Relaxed structures: YInF6

Biaxial strain was applied to YInF6 in the (110) plane. Positive strain is tensile. The atoms and the rest of the lattice relaxed, so that the only stress is the imposed one.

YInF6 (P4/mmm), unstable to distortion according to a learned potential, relaxed in PBEsol (our DFT code):
{"group": "P4/mmm", "cell": {"a": 4.248, "c": 8.455}, "sites": [["F", "2e", 0, 0.5, 0.5], ["F", "2f", 0, 0.5, 0], ["F", "2g", 0, 0, 0.2569], ["In", "1b", 0, 0, 0.5], ["Y", "1a", 0, 0, 0]]}

YInF6 (P4/mmm), unstable to distortion according to a learned potential, relaxed in LDA (VASP):
{"group": "P4/mmm", "cell": {"a": 4.204, "c": 8.365}, "sites": [["F", "2e", 0, 0.5, 0.5], ["F", "2f", 0, 0.5, 0], ["F", "2g", 0, 0, 0.2566], ["In", "1b", 0, 0, 0.5], ["Y", "1a", 0, 0, 0]]}

YInF6 (P4/mmm), unstable to distortion according to a learned potential, relaxed in r2SCAN+SOC (our DFT code):
{"group": "P4/mmm", "cell": {"a": 4.255, "c": 8.469}, "sites": [["F", "2e", 0, 0.5, 0.5], ["F", "2f", 0, 0.5, 0], ["F", "2g", 0, 0, 0.2578], ["In", "1b", 0, 0, 0.5], ["Y", "1a", 0, 0, 0]]}

YInF6 (P4/mmm), -1.5% biaxial strain in the (110) plane, relaxed in r2SCAN (our DFT code):
{"group": "Amm2", "cell": {"a": 8.342, "b": 6.102, "c": 5.93}, "sites": [["F", "4c", 0.2575, 0, 0.0001], ["F", "4d", 0, 0.2498, 0.7497], ["F", "4e", 0.5, 0.25, 0.2502], ["In", "2b", 0.5, 0, 0.0002], ["Y", "2a", 0, 0, 0.9999]]}

YInF6 (P4/mmm), -1.5% biaxial strain in the (110) plane, relaxed in PBEsol (our DFT code):
{"group": "Amm2", "cell": {"a": 8.328, "b": 6.094, "c": 5.918}, "sites": [["F", "4c", 0.2566, 0, 0.0001], ["F", "4d", 0, 0.2498, 0.7497], ["F", "4e", 0.5, 0.25, 0.2502], ["In", "2b", 0.5, 0, 0.0002], ["Y", "2a", 0, 0, 0.9999]]}

YInF6 (P4/mmm), -1.5% biaxial strain in the (110) plane, relaxed in r2SCAN+SOC (our DFT code):
{"group": "Amm2", "cell": {"a": 8.341, "b": 6.104, "c": 5.927}, "sites": [["F", "4c", 0.2575, 0, 0.0001], ["F", "4d", 0, 0.2499, 0.7497], ["F", "4e", 0.5, 0.25, 0.7501], ["In", "2b", 0.5, 0, 0.0002], ["Y", "2a", 0, 0, 0.9999]]}

YInF6 (P4/mmm), -0.75% biaxial strain in the (110) plane, relaxed in r2SCAN (our DFT code):
{"group": "Amm2", "cell": {"a": 8.406, "b": 6.059, "c": 5.975}, "sites": [["F", "4c", 0.2576, 0, 0.0001], ["F", "4d", 0, 0.2499, 0.7499], ["F", "4e", 0.5, 0.25, 0.2501], ["In", "2b", 0.5, 0, 0.0001], ["Y", "2a", 0, 0, 0.9999]]}

YInF6 (P4/mmm), -0.75% biaxial strain in the (110) plane, relaxed in PBEsol (our DFT code):
{"group": "Amm2", "cell": {"a": 8.391, "b": 6.051, "c": 5.963}, "sites": [["F", "4c", 0.2567, 0, 0.0001], ["F", "4d", 0, 0.2499, 0.7498], ["F", "4e", 0.5, 0.25, 0.2501], ["In", "2b", 0.5, 0, 0.0001], ["Y", "2a", 0, 0, 0.9999]]}

YInF6 (P4/mmm), -0.75% biaxial strain in the (110) plane, relaxed in r2SCAN+SOC (our DFT code):
{"group": "Amm2", "cell": {"a": 8.405, "b": 6.061, "c": 5.973}, "sites": [["F", "4c", 0.2577, 0, 0], ["F", "4d", 0, 0.25, 0.2499], ["F", "4e", 0.5, 0.25, 0.2501], ["In", "2b", 0.5, 0, 0.0001], ["Y", "2a", 0, 0, 0.9999]]}

YInF6 (P4/mmm), +0.75% biaxial strain in the (110) plane, relaxed in r2SCAN (our DFT code):
{"group": "Cmmm", "cell": {"a": 5.973, "b": 6.065, "c": 8.533}, "sites": [["F", "4e", 0.25, 0.25, 0], ["F", "4f", 0.25, 0.25, 0.5], ["F", "4l", 0, 0.5, 0.2579], ["In", "2c", 0, 0.5, 0.5], ["Y", "2b", 0, 0.5, 0]]}

YInF6 (P4/mmm), +0.75% biaxial strain in the (110) plane, relaxed in PBEsol (our DFT code):
{"group": "Amm2", "cell": {"a": 8.518, "b": 5.965, "c": 6.053}, "sites": [["F", "4c", 0.257, 0, 0], ["F", "4d", 0, 0.25, 0.7499], ["F", "4e", 0.5, 0.25, 0.2501], ["In", "2b", 0.5, 0, 0.0001], ["Y", "2a", 0, 0, 0]]}

YInF6 (P4/mmm), +0.75% biaxial strain in the (110) plane, relaxed in r2SCAN+SOC (our DFT code):
{"group": "Cmmm", "cell": {"a": 5.975, "b": 6.063, "c": 8.532}, "sites": [["F", "4e", 0.25, 0.25, 0], ["F", "4f", 0.25, 0.25, 0.5], ["F", "4k", 0, 0, 0.258], ["In", "2d", 0, 0, 0.5], ["Y", "2a", 0, 0, 0]]}

YInF6 (P4/mmm), +1.5% biaxial strain in the (110) plane, relaxed in r2SCAN (our DFT code):
{"group": "Cmmm", "cell": {"a": 5.93, "b": 6.111, "c": 8.596}, "sites": [["F", "4e", 0.25, 0.25, 0], ["F", "4f", 0.25, 0.25, 0.5], ["F", "4l", 0, 0.5, 0.2581], ["In", "2c", 0, 0.5, 0.5], ["Y", "2b", 0, 0.5, 0]]}

YInF6 (P4/mmm), +1.5% biaxial strain in the (110) plane, relaxed in PBEsol (our DFT code):
{"group": "Amm2", "cell": {"a": 8.581, "b": 5.922, "c": 6.098}, "sites": [["F", "4c", 0.2571, 0, 0], ["F", "4d", 0, 0.25, 0.75], ["F", "4e", 0.5, 0.25, 0.25], ["In", "2b", 0.5, 0, 0], ["Y", "2a", 0, 0, 0]]}

YInF6 (P4/mmm), +1.5% biaxial strain in the (110) plane, relaxed in LDA (VASP):
{"group": "Cmmm", "cell": {"a": 5.857, "b": 6.035, "c": 8.488}, "sites": [["F", "4e", 0.25, 0.25, 0], ["F", "4f", 0.25, 0.25, 0.5], ["F", "4k", 0, 0, 0.2568], ["In", "2d", 0, 0, 0.5], ["Y", "2a", 0, 0, 0]]}

YInF6 (P4/mmm), +1.5% biaxial strain in the (110) plane, relaxed in r2SCAN+SOC (our DFT code):
{"group": "Cmmm", "cell": {"a": 5.932, "b": 6.108, "c": 8.595}, "sites": [["F", "4e", 0.25, 0.25, 0], ["F", "4f", 0.25, 0.25, 0.5], ["F", "4k", 0, 0, 0.2581], ["In", "2d", 0, 0, 0.5], ["Y", "2a", 0, 0, 0]]}

YInF6 (P4/mmm), +1.5% biaxial strain in the (110) plane, other dimensions held, relaxed in r2SCAN (our DFT code):
{"group": "Cmmm", "cell": {"a": 6.02, "b": 6.111, "c": 8.596}, "sites": [["F", "4e", 0.25, 0.25, 0], ["F", "4f", 0.25, 0.25, 0.5], ["F", "4k", 0, 0, 0.2582], ["In", "2d", 0, 0, 0.5], ["Y", "2a", 0, 0, 0]]}

YInF6 (P4/mmm), +1.5% biaxial strain in the (110) plane, other dimensions held, relaxed in PBEsol (our DFT code):
{"group": "Cmmm", "cell": {"a": 6.008, "b": 6.098, "c": 8.581}, "sites": [["F", "4e", 0.25, 0.25, 0], ["F", "4f", 0.25, 0.25, 0.5], ["F", "4l", 0, 0.5, 0.2572], ["In", "2c", 0, 0.5, 0.5], ["Y", "2b", 0, 0.5, 0]]}

YInF6 (P4/mmm), +1.5% biaxial strain in the (110) plane, other dimensions held, relaxed in r2SCAN+SOC (our DFT code):
{"group": "Cmmm", "cell": {"a": 6.018, "b": 6.108, "c": 8.595}, "sites": [["F", "4e", 0.25, 0.25, 0], ["F", "4f", 0.25, 0.25, 0.5], ["F", "4k", 0, 0, 0.2582], ["In", "2d", 0, 0, 0.5], ["Y", "2a", 0, 0, 0]]}
